Relaxed structures: CaHN

In CaHN, every N atom was replaced by P or As. Each began in the structure of CaHN, and the atoms and the lattice relaxed within its symmetry.

CaHN (Pnma), relaxed in optB86b-vdW (VASP):
{"group": "Pnma", "cell": {"a": 6.965, "b": 3.67, "c": 5.232}, "sites": [["Ca", "4c", 0.1475, 0.25, 0.1882], ["H", "4c", 0.0057, 0.25, 0.6001], ["N", "4c", 0.1171, 0.25, 0.7322]]}

CaHN (Pnma), relaxed in r2SCAN+D4 (our DFT code):
{"group": "Pnma", "cell": {"a": 6.975, "b": 3.667, "c": 5.244}, "sites": [["Ca", "4c", 0.1469, 0.25, 0.1894], ["H", "4c", 0.0084, 0.25, 0.6025], ["N", "4c", 0.1173, 0.25, 0.734]]}

CaHN (Pnma), relaxed in LDA (CP2K):
{"group": "Pnma", "cell": {"a": 6.892, "b": 3.617, "c": 5.176}, "sites": [["Ca", "4c", 0.1479, 0.25, 0.1869], ["H", "4c", 0.0034, 0.25, 0.5955], ["N", "4c", 0.1156, 0.25, 0.7296]]}

CaHP (Pnma), relaxed in PBEsol (our DFT code):
{"group": "Pnma", "cell": {"a": 7.831, "b": 4.394, "c": 5.918}, "sites": [["Ca", "4c", 0.1242, 0.25, 0.2215], ["H", "4c", 0.0313, 0.75, 0.398], ["P", "4c", 0.1284, 0.25, 0.7291]]}

CaHP (Pnma), relaxed in optB86b-vdW (VASP):
{"group": "Pnma", "cell": {"a": 7.892, "b": 4.412, "c": 5.951}, "sites": [["Ca", "4c", 0.1242, 0.25, 0.2218], ["H", "4c", 0.0287, 0.75, 0.3958], ["P", "4c", 0.1289, 0.25, 0.7306]]}

CaHP (Pnma), relaxed in r2SCAN+D4 (our DFT code):
{"group": "Pnma", "cell": {"a": 7.957, "b": 4.424, "c": 5.982}, "sites": [["Ca", "4c", 0.1249, 0.25, 0.2218], ["H", "4c", 0.026, 0.75, 0.3934], ["P", "4c", 0.1284, 0.25, 0.731]]}

CaHAs (Pnma), relaxed in PBEsol (our DFT code):
{"group": "Pnma", "cell": {"a": 7.995, "b": 4.525, "c": 6.061}, "sites": [["As", "4c", 0.1326, 0.25, 0.7324], ["Ca", "4c", 0.12, 0.25, 0.2254], ["H", "4c", 0.0358, 0.75, 0.3992]]}

CaHAs (Pnma), relaxed in optB86b-vdW (VASP):
{"group": "Pnma", "cell": {"a": 8.071, "b": 4.547, "c": 6.099}, "sites": [["As", "4c", 0.1337, 0.25, 0.7345], ["Ca", "4c", 0.1192, 0.25, 0.2264], ["H", "4c", 0.0335, 0.75, 0.3982]]}

CaHAs (Pnma), relaxed in LDA (CP2K):
{"group": "Pnma", "cell": {"a": 7.926, "b": 4.48, "c": 6.005}, "sites": [["As", "4c", 0.1316, 0.25, 0.7304], ["Ca", "4c", 0.1205, 0.25, 0.2233], ["H", "4c", 0.0377, 0.75, 0.3995]]}
